Monoclinic MgCuAgSnTe4 from first principles

MgCuAgSnTe4 was built from MgCu2SnTe4 (P-42m) by making a 2 + 2 superlattice of Cu and Ag (100) planes.

How was it computed?
VASP relaxed the cell in r2SCAN, with PBE PAW potentials (Mg, Cu, Ag, Sn_d, Te), a 500 eV cutoff, Gaussian smearing of 0.1 eV. A copy was also relaxed with PBEsol (VASP) and the machine-learned potential PET-MAD-S 1.6.

Computing times, on virtual CPUs of a shared Intel Xeon server
Method | k-points | One run
r2SCAN (VASP) | 4×4×2 | not given
r2SCAN (GPAW) | 4×4×2 | 21 min on 8 CPUs
PBEsol (VASP) | 4×4×2 | not given
HSE06 (VASP) | 3×3×1 | not given
PET-MAD-S 1.6 | n/a | under 1 s on 1 CPU
One run is the wall time to compute the 16-atom cell from scratch, at fixed geometry with those k-points, plus any analysis of its bands, orbitals and charges, which differs between methods.

What does the calculation predict?
Method | Formation energy (eV/atom) | Volume per atom (Å³) | Bulk modulus (GPa)
r2SCAN | −0.377 | 31.68 | n/a
PBEsol | −0.255 | 30.94 | n/a
PET-MAD-S 1.6 | −0.390 | 31.78 | 43

It has no band gap in r2SCAN.

What is known of its stability?
At 0 K, PET-MAD-S 1.6 finds no imaginary vibration in a supercell of 64 atoms.

Where are the atoms?
The crystal is monoclinic (P2). Its primitive cell in fractional coordinates:
a, b, c = 6.313, 6.334, 12.675 Å; α, β, γ = 90°, 90°, 89.95°
Mg 0.5 0.5 0.7471
Mg 0.5 0.5 0.2527
Ag 0 0.5 0.0069
Ag 0 0 0.7429
Cu 0 0.5 0.4925
Cu 0 0 0.2568
Sn 0.5 0 0.0057
Sn 0.5 0 0.4947
Te 0.233 0.2676 0.6148
Te 0.2319 0.237 0.1374
Te 0.7547 0.2502 0.8757
Te 0.7804 0.2533 0.3724
Te 0.2453 0.7498 0.8757
Te 0.2196 0.7467 0.3724
Te 0.767 0.7324 0.6148
Te 0.7681 0.763 0.1374

Mg has 4 Te at 2.78 to 2.80 Å; Cu has 4 Te at 2.58 to 2.59 Å; Ag has 4 Te at 2.77 to 2.78 Å.